Relaxed structures: Hf2TiTe6

In Hf2TiTe6, every Hf atom was replaced by Zr or Sn. Each began in the structure of Hf2TiTe6, and the atoms and the lattice relaxed within its symmetry.

Hf2TiTe6 (P-3m1), relaxed in r2SCAN+rVV10+SOC (our DFT code):
{"group": "P-3m1", "cell": {"a": 3.914, "c": 20.008}, "sites": [["Hf", "2c", 0, 0, 0.3306], ["Te", "2d", "1/3", "2/3", 0.082], ["Te", "2d", "1/3", "2/3", 0.4191], ["Te", "2d", "1/3", "2/3", 0.7577], ["Ti", "1a", 0, 0, 0]]}

Hf2TiTe6 (P-3m1), relaxed in optB88-vdW (CP2K):
{"group": "P-3m1", "cell": {"a": 3.951, "c": 20.319}, "sites": [["Hf", "2c", 0, 0, 0.3306], ["Te", "2d", "1/3", "2/3", 0.0818], ["Te", "2d", "1/3", "2/3", 0.4185], ["Te", "2d", "1/3", "2/3", 0.7571], ["Ti", "1a", 0, 0, 0]]}

Zr2TiTe6 (P-3m1), relaxed in rVV10 (our DFT code):
{"group": "P-3m1", "cell": {"a": 3.955, "c": 20.037}, "sites": [["Te", "2d", "1/3", "2/3", 0.0831], ["Te", "2d", "1/3", "2/3", 0.4219], ["Te", "2d", "1/3", "2/3", 0.7609], ["Ti", "1a", 0, 0, 0], ["Zr", "2c", 0, 0, 0.3305]]}

Zr2TiTe6 (P-3m1), relaxed in BEEF-vdW (VASP):
{"group": "P-3m1", "cell": {"a": 3.936, "c": 20.603}, "sites": [["Te", "2d", "1/3", "2/3", 0.0808], ["Te", "2d", "1/3", "2/3", 0.4194], ["Te", "2d", "1/3", "2/3", 0.758], ["Ti", "1a", 0, 0, 0], ["Zr", "2c", 0, 0, 0.3307]]}

Zr2TiTe6 (P-3m1), relaxed in r2SCAN+rVV10+SOC (our DFT code):
{"group": "P-3m1", "cell": {"a": 3.925, "c": 19.945}, "sites": [["Te", "2d", "1/3", "2/3", 0.082], ["Te", "2d", "1/3", "2/3", 0.4207], ["Te", "2d", "1/3", "2/3", 0.7596], ["Ti", "1a", 0, 0, 0], ["Zr", "2c", 0, 0, 0.3306]]}

Zr2TiTe6 (P-3m1), relaxed in HSE06+D3(BJ) (our DFT code):
{"group": "P-3m1", "cell": {"a": 3.806, "c": 19.062}, "sites": [["Te", "2d", "1/3", "2/3", 0.0862], ["Te", "2d", "1/3", "2/3", 0.4259], ["Te", "2d", "1/3", "2/3", 0.7649], ["Ti", "1a", 0, 0, 0], ["Zr", "2c", 0, 0, 0.3306]]}

Sn2TiTe6 (P-3m1), relaxed in r2SCAN+D3(BJ) (our DFT code):
{"group": "P-3m1", "cell": {"a": 4.027, "c": 19.737}, "sites": [["Sn", "2c", 0, 0, 0.3287], ["Te", "2d", "1/3", "2/3", 0.0803], ["Te", "2d", "1/3", "2/3", 0.4187], ["Te", "2d", "1/3", "2/3", 0.7614], ["Ti", "1a", 0, 0, 0]]}

Sn2TiTe6 (P-3m1), relaxed in rVV10 (our DFT code):
{"group": "P-3m1", "cell": {"a": 4.102, "c": 19.452}, "sites": [["Sn", "2c", 0, 0, 0.331], ["Te", "2d", "1/3", "2/3", 0.0818], ["Te", "2d", "1/3", "2/3", 0.4284], ["Te", "2d", "1/3", "2/3", 0.764], ["Ti", "1a", 0, 0, 0]]}

Sn2TiTe6 (P-3m1), relaxed in BEEF-vdW (VASP):
{"group": "P-3m1", "cell": {"a": 4.087, "c": 20.377}, "sites": [["Sn", "2c", 0, 0, 0.3286], ["Te", "2d", "1/3", "2/3", 0.0783], ["Te", "2d", "1/3", "2/3", 0.4184], ["Te", "2d", "1/3", "2/3", 0.7609], ["Ti", "1a", 0, 0, 0]]}

Sn2TiTe6 (P-3m1), relaxed in r2SCAN+rVV10+SOC (our DFT code):
{"group": "P-3m1", "cell": {"a": 4.031, "c": 19.827}, "sites": [["Sn", "2c", 0, 0, 0.3287], ["Te", "2d", "1/3", "2/3", 0.08], ["Te", "2d", "1/3", "2/3", 0.4187], ["Te", "2d", "1/3", "2/3", 0.7613], ["Ti", "1a", 0, 0, 0]]}

Sn2TiTe6 (P-3m1), relaxed in HSE06+D3(BJ) (our DFT code):
{"group": "P-3m1", "cell": {"a": 3.957, "c": 18.751}, "sites": [["Sn", "2c", 0, 0, 0.3291], ["Te", "2d", "1/3", "2/3", 0.0842], ["Te", "2d", "1/3", "2/3", 0.4234], ["Te", "2d", "1/3", "2/3", 0.7652], ["Ti", "1a", 0, 0, 0]]}

Sn2TiTe6 (P-3m1), relaxed in optB88-vdW (CP2K):
{"group": "P-3m1", "cell": {"a": 4.115, "c": 19.754}, "sites": [["Sn", "2c", 0, 0, 0.3299], ["Te", "2d", "1/3", "2/3", 0.0801], ["Te", "2d", "1/3", "2/3", 0.4238], ["Te", "2d", "1/3", "2/3", 0.7632], ["Ti", "1a", 0, 0, 0]]}
